WMoB4 (P-3m1)

WMoB4 was derived from WMoB4 (P-3m1; itself made from WB2 by substitution) by rearranging the Mo and W atoms into a pattern of space group P-3m1.

Method
VASP relaxed the cell in PBEsol, with PBE PAW potentials (B, Mo_sv, W_sv), a 520 eV cutoff, Gaussian smearing of 0.1 eV. A copy was also relaxed with the machine-learned potential MACE-MPA-0.

Computing times, on virtual CPUs of a shared server
Method | k-points | One run
PBEsol (VASP) | 12×12×1 | 5.7 min on 2 CPUs
SCAN (VASP) | 12×12×1 | 26 min on 4 CPUs
MACE-MPA-0 | n/a | under 1 s on 1 CPU
One run is the wall time to compute the 24-atom cell from scratch, at fixed geometry with those k-points, plus any analysis of its bands, orbitals and charges, which differs between methods.

The density of states is a broadened average over interpolated bands, and can be 20% or more from the value at the Fermi level itself.

Structure
data_WMoB4
_symmetry_space_group_name_H-M 'P-3m1'
_symmetry_Int_Tables_number 164
_cell_length_a 3.001
_cell_length_b 3.001
_cell_length_c 27.84
_cell_angle_alpha 90
_cell_angle_beta 90
_cell_angle_gamma 120
loop_
_atom_site_label
_atom_site_fract_x
_atom_site_fract_y
_atom_site_fract_z
B1 0.6667 0.3333 0.0115
B2 0.3333 0.6667 0.4883
B3 0 0 0.1246
B4 0 0 0.3746
B5 0.6667 0.3333 0.2378
B6 0.3333 0.6667 0.2609
B7 0.6667 0.3333 0.1247
B8 0.3333 0.6667 0.3747
Mo1 0.3333 0.6667 0.0681
W1 0.6667 0.3333 0.4321
Mo2 0.3333 0.6667 0.1813
W2 0.6667 0.3333 0.3173

Properties
Property | PBEsol | MACE-MPA-0
Formation energy (eV/atom) | −0.431 | −0.402
Volume per atom (Å³) | 9.05 | 9.30
Bulk modulus (GPa) | n/a | 331
Density of states within 0.4 eV of E_F (states/eV per atom) | 0.29 | n/a

It has no band gap in PBEsol, and the states at the Fermi level are mainly Mo d and W d.

Stability
At 0 K, MACE-MPA-0 finds no imaginary vibration at the zone centre. In PBEsol another ordering, of space group P63mc, lies 2 meV/atom lower.